Computed properties of Ag2AlInSe4 (P21)

This crystal was modelled from AgInSe2 (I-42d) by rearranging the Ag and In atoms into a pattern of space group Pmn21, then making a 2 + 2 superlattice of In and Al (100) planes.

How was it computed?
VASP relaxed the cell in r2SCAN, with PBE PAW potentials (Al, Se, Ag, In_d), a 450 eV cutoff, Gaussian smearing of 0.1 eV. A copy was also relaxed with PBEsol (VASP) and the machine-learned potential PET-OMat-S.

Computing times, on virtual CPUs of a shared Intel Xeon server
Method | k-points | One run
r2SCAN (VASP) | 6×4×4 | not given
r2SCAN (GPAW) | 6×4×4 | 13 min on 8 CPUs
PBEsol (VASP) | 6×4×4 | not given
SCAN+rVV10 (VASP) | 6×4×4 | not given
HSE06 (VASP) | 6×4×4 | not given
PET-OMat-S | n/a | under 1 s on 1 CPU
One run is the wall time to compute the 16-atom cell from scratch, at fixed geometry with those k-points, plus any analysis of its bands, orbitals and charges, which differs between methods. HSE06 (VASP) takes its exact exchange from every second k-point along each axis.

The density of states is a broadened average over interpolated bands, and can be 20% or more from the value at the Fermi level itself.

Where are the atoms?
data_Ag2AlInSe4
_symmetry_space_group_name_H-M 'P21'
_symmetry_Int_Tables_number 4
_cell_length_a 8.371
_cell_length_b 5.962
_cell_length_c 8.512
_cell_angle_alpha 90
_cell_angle_beta 90.03
_cell_angle_gamma 90
loop_
_atom_site_label
_atom_site_fract_x
_atom_site_fract_y
_atom_site_fract_z
Se1 0.1109 0.205 0.1425
Se2 0.6166 0.2521 0.1131
Se3 0.1122 0.2558 0.6103
Se4 0.3602 0.7726 0.3808
Ag1 0.8754 0.4925 0.1293
Ag2 0.3483 0.4813 0.1267
Al1 0.1212 0.0139 0.376
In1 0.6277 0.0268 0.359

What does the calculation predict?
Property | r2SCAN | PBEsol | PET-OMat-S
Formation energy (eV/atom) | −0.548 | −0.395 | −0.450
Volume per atom (Å³) | 26.55 | 25.89 | 27.52
Bulk modulus (GPa) | n/a | n/a | 41
Density of states within 0.4 eV of E_F (states/eV per atom) | 0.06 | 0.09 | n/a

It has no band gap in r2SCAN, and the states at the Fermi level are mainly Se p and Ag d.

What is known of its stability?
At 0 K, PET-OMat-S finds no imaginary vibration in a supercell of 32 atoms.